Relaxed structures: HfNi2Al

In HfNi2Al, one Hf atom in 8 was replaced by Ti, Ga or Zr. All runs used one cell of 32 atoms, in which the atoms and the lattice relaxed.

HfNi2Al (Fm-3m), relaxed in r2SCAN:
{"group": "Fm-3m", "cell": {"a": 6.042}, "sites": [["Al", "4b", 0, 0, 0.5], ["Hf", "4a", 0, 0, 0], ["Ni", "8c", 0.25, 0.25, 0.25]]}

HfNi2Al (Fm-3m), relaxed in HSE06:
{"group": "Fm-3m", "cell": {"a": 6.054}, "sites": [["Al", "4b", 0, 0, 0.5], ["Hf", "4a", 0, 0, 0], ["Ni", "8c", 0.25, 0.25, 0.25]]}

Ti substituting for Hf in HfNi2Al (Fm-3m), 1 in 8, relaxed in r2SCAN:
{"group": "Fm-3m", "cell": {"a": 12.038}, "sites": [["Al", "8c", 0.25, 0.25, 0.25], ["Al", "24e", 0, 0, 0.2484], ["Hf", "4b", 0, 0, 0.5], ["Hf", "24d", 0, 0.25, 0.25], ["Ni", "32f", 0.121, 0.121, 0.121], ["Ni", "32f", 0.1248, 0.1248, 0.3752], ["Ti", "4a", 0, 0, 0]]}

Ti substituting for Hf in HfNi2Al (Fm-3m), 1 in 8, relaxed in PBEsol:
{"group": "Fm-3m", "cell": {"a": 11.999}, "sites": [["Al", "8c", 0.25, 0.25, 0.25], ["Al", "24e", 0, 0, 0.2485], ["Hf", "4b", 0, 0, 0.5], ["Hf", "24d", 0, 0.25, 0.25], ["Ni", "32f", 0.121, 0.121, 0.121], ["Ni", "32f", 0.1248, 0.1248, 0.3752], ["Ti", "4a", 0, 0, 0]]}

Ti substituting for Hf in HfNi2Al (Fm-3m), 1 in 8, relaxed in HSE06:
{"group": "Fm-3m", "cell": {"a": 12.058}, "sites": [["Al", "8c", 0.25, 0.25, 0.25], ["Al", "24e", 0, 0, 0.2479], ["Hf", "4b", 0, 0, 0.5], ["Hf", "24d", 0, 0.25, 0.25], ["Ni", "32f", 0.1206, 0.1206, 0.1206], ["Ni", "32f", 0.1247, 0.1247, 0.3753], ["Ti", "4a", 0, 0, 0]]}

Ga substituting for Hf in HfNi2Al (Fm-3m), 1 in 8, relaxed in r2SCAN:
{"group": "Fm-3m", "cell": {"a": 12.023}, "sites": [["Al", "8c", 0.25, 0.25, 0.25], ["Al", "24e", 0, 0, 0.2509], ["Ga", "4a", 0, 0, 0], ["Hf", "4b", 0, 0, 0.5], ["Hf", "24d", 0, 0.25, 0.25], ["Ni", "32f", 0.12, 0.12, 0.12], ["Ni", "32f", 0.1251, 0.1251, 0.3749]]}

Ga substituting for Hf in HfNi2Al (Fm-3m), 1 in 8, relaxed in PBEsol:
{"group": "Fm-3m", "cell": {"a": 11.987}, "sites": [["Al", "8c", 0.25, 0.25, 0.25], ["Al", "24e", 0, 0, 0.2511], ["Ga", "4a", 0, 0, 0], ["Hf", "4b", 0, 0, 0.5], ["Hf", "24d", 0, 0.25, 0.25], ["Ni", "32f", 0.1201, 0.1201, 0.1201], ["Ni", "32f", 0.1252, 0.1252, 0.3748]]}

Ga substituting for Hf in HfNi2Al (Fm-3m), 1 in 8, relaxed in HSE06:
{"group": "Fm-3m", "cell": {"a": 12.046}, "sites": [["Al", "8c", 0.25, 0.25, 0.25], ["Al", "24e", 0, 0, 0.2512], ["Ga", "4a", 0, 0, 0], ["Hf", "4b", 0, 0, 0.5], ["Hf", "24d", 0, 0.25, 0.25], ["Ni", "32f", 0.1203, 0.1203, 0.1203], ["Ni", "32f", 0.1252, 0.1252, 0.3748]]}

Zr substituting for Hf in HfNi2Al (Fm-3m), 1 in 8, relaxed in r2SCAN:
{"group": "Fm-3m", "cell": {"a": 12.094}, "sites": [["Al", "8c", 0.25, 0.25, 0.25], ["Al", "24e", 0, 0, 0.2505], ["Hf", "4b", 0, 0, 0.5], ["Hf", "24d", 0, 0.25, 0.25], ["Ni", "32f", 0.125, 0.125, 0.375], ["Ni", "32f", 0.1258, 0.1258, 0.1258], ["Zr", "4a", 0, 0, 0]]}

Zr substituting for Hf in HfNi2Al (Fm-3m), 1 in 8, relaxed in PBEsol:
{"group": "Fm-3m", "cell": {"a": 12.054}, "sites": [["Al", "8c", 0.25, 0.25, 0.25], ["Al", "24e", 0, 0, 0.2503], ["Hf", "4b", 0, 0, 0.5], ["Hf", "24d", 0, 0.25, 0.25], ["Ni", "32f", 0.125, 0.125, 0.375], ["Ni", "32f", 0.1257, 0.1257, 0.1257], ["Zr", "4a", 0, 0, 0]]}

Zr substituting for Hf in HfNi2Al (Fm-3m), 1 in 8, relaxed in HSE06:
{"group": "Fm-3m", "cell": {"a": 12.115}, "sites": [["Al", "8c", 0.25, 0.25, 0.25], ["Al", "24e", 0, 0, 0.2502], ["Hf", "4b", 0, 0, 0.5], ["Hf", "24d", 0, 0.25, 0.25], ["Ni", "32f", 0.1249, 0.1249, 0.3751], ["Ni", "32f", 0.1255, 0.1255, 0.1255], ["Zr", "4a", 0, 0, 0]]}
